Relaxed structures: MgInF5

In MgInF5, every In atom was replaced by V or Ga. Each began in the structure of MgInF5, and the atoms and the lattice relaxed within its symmetry.

MgInF5 (C2/c), relaxed in PBEsol (VASP):
{"group": "C2/c", "cell": {"a": 8.673, "b": 6.398, "c": 7.29, "beta": 114.36}, "sites": [["F", "4e", 0, 0.1082, 0.25], ["F", "8f", 0.0165, 0.3101, 0.9624], ["F", "8f", 0.2451, 0.0396, 0.6314], ["In", "4e", 0, 0.4474, 0.25], ["Mg", "4a", 0, 0, 0]]}

MgVF5 (C2/c), spin-polarized, unstable to distortion according to a learned potential, relaxed in r2SCAN (VASP):
{"group": "C2/c", "cell": {"a": 8.351, "b": 6.196, "c": 7.018, "beta": 114.06}, "sites": [["F", "4e", 0, 0.1281, 0.25], ["F", "8f", 0.0243, 0.3169, 0.9536], ["F", "8f", 0.2494, 0.4525, 0.3603], ["Mg", "4a", 0, 0, 0], ["V", "4e", 0, 0.4555, 0.25]]}

MgVF5 (C2/c), spin-polarized, unstable to distortion according to a learned potential, relaxed in PBEsol (VASP):
{"group": "C2/c", "cell": {"a": 8.404, "b": 6.199, "c": 7.058, "beta": 114.66}, "sites": [["F", "4e", 0, 0.1325, 0.25], ["F", "8f", 0.0156, 0.3184, 0.9483], ["F", "8f", 0.248, 0.4601, 0.3611], ["Mg", "4a", 0, 0, 0], ["V", "4e", 0, 0.4607, 0.25]]}

MgVF5 (C2/c), spin-polarized, unstable to distortion according to a learned potential, relaxed in HSE06 (VASP):
{"group": "C2/c", "cell": {"a": 8.414, "b": 6.209, "c": 7.115, "beta": 114.66}, "sites": [["F", "4e", 0, 0.1322, 0.25], ["F", "8f", 0.0222, 0.3162, 0.9502], ["F", "8f", 0.2482, 0.4567, 0.3608], ["Mg", "4a", 0, 0, 0], ["V", "4e", 0, 0.4595, 0.25]]}

MgGaF5 (C2/c), unstable to distortion according to a learned potential, relaxed in PBEsol (VASP):
{"group": "C2/c", "cell": {"a": 8.376, "b": 6.024, "c": 7.345, "beta": 116.37}, "sites": [["F", "4e", 0, 0.1426, 0.25], ["F", "8f", 0.0233, 0.3128, 0.9444], ["F", "8f", 0.2422, 0.4527, 0.3541], ["Ga", "4e", 0, 0.4693, 0.25], ["Mg", "4a", 0, 0, 0]]}

MgVF5 (C2/c), held on the lattice of MgInF5, spin-polarized, relaxed in r2SCAN (VASP):
{"group": "C2/c", "cell": {"a": 8.654, "b": 6.37, "c": 7.268, "beta": 114.39}, "sites": [["F", "4e", 0, 0.1492, 0.25], ["F", "8f", 0.0077, 0.3192, 0.941], ["F", "8f", 0.2494, 0.0285, 0.6313], ["Mg", "4a", 0, 0, 0], ["V", "4e", 0, 0.4652, 0.25]]}

MgVF5 (C2/c), held on the lattice of MgInF5, spin-polarized, relaxed in PBEsol (VASP):
{"group": "C2/c", "cell": {"a": 8.673, "b": 6.398, "c": 7.29, "beta": 114.36}, "sites": [["F", "4e", 0, 0.138, 0.25], ["F", "8f", 0.0077, 0.3171, 0.9404], ["F", "8f", 0.2431, 0.4685, 0.3648], ["Mg", "4a", 0, 0, 0], ["V", "4e", 0, 0.4695, 0.25]]}
